MgHgZn2S4 (Cm)

This crystal was built from MgHgZn2Se4 (Cm; itself made from ZnSe by substitution) by replacing Se by S.

How was it computed?
Our DFT code relaxed the cell in HSE06, with our DFT code's soft PAW datasets, plane waves to 420 eV, Gaussian smearing of 0.02 eV, and energies, forces and stresses corrected to twice the k-points along each axis by r2SCAN's change. A copy was also relaxed with r2SCAN (our DFT code) and the machine-learned potential SevenNet-l3i5.

Computing times, on virtual CPUs of a shared AMD EPYC server
Method | k-points | One run
HSE06 (our DFT code) | 4×3×4 | 84 s on 1 CPU
r2SCAN (our DFT code) | 7×5×7 | 1.7 min on 1 CPU
OFR2 (VASP) | 7×5×7 | not given
r2SCAN+D4 (our DFT code) | 7×5×7 | 2.3 min on 1 CPU
r2SCANh+SOC (our DFT code) | 4×3×4 | 2.4 min on 8 CPUs
SevenNet-l3i5 | n/a | under 1 s on 1 CPU
One run is the wall time to compute the 8-atom cell from scratch, at fixed geometry with those k-points, plus any analysis of its bands, orbitals and charges, which differs between methods. Semilocal runs correct the energies, forces and stresses of HSE06 (our DFT code) and r2SCANh+SOC (our DFT code) for a coarse k-mesh, and a single run's time leaves them out.

Spin-orbit coupling is left out of the properties listed below, though the crystal holds Hg. The formation energy's elemental references include the S8 molecule. The HSE06 k-mesh is coarse, which can put its gap about 0.05 eV off.

What does the calculation predict?
Property | HSE06 | r2SCAN | SevenNet-l3i5
Band gap (eV) | 2.44 | 1.82 | n/a
Formation energy (eV/atom) | −0.920 | −0.944 | −0.767
Volume per atom (Å³) | 22.06 | 21.83 | 22.54
Bulk modulus (GPa) | 65 | 66 | 58
Harmonic-mean electron mass (m_e) | n/a | 0.190 | n/a
Harmonic-mean hole mass (m_e) | n/a | 0.63 | n/a

In HSE06 the gap is direct.

What is known of its stability?
At 0 K, PBEsol in our DFT code finds no imaginary vibration at the zone centre.

Where are the atoms?
The crystal is monoclinic (Cm). Its primitive cell in extended XYZ format, in Å:
8
Lattice="0 3.9599 0 -3.1803 0 6.0409 7.3634 -1.98 0.0238" pbc="T T T"
Mg 0.767 0 5.556
Zn 6.274 1.98 2.037
Zn -2.611 1.98 5.026
S 4.23 1.98 0.875
S -1.417 0 4.385
S 2.643 0 4.037
S 0.071 1.98 1.331
Hg 2.3 1.98 2.51

Mg has 4 S at 2.41 to 2.48 Å; Zn has 4 S at 2.34 to 2.40 Å; Hg has 4 S at 2.52 to 2.53 Å.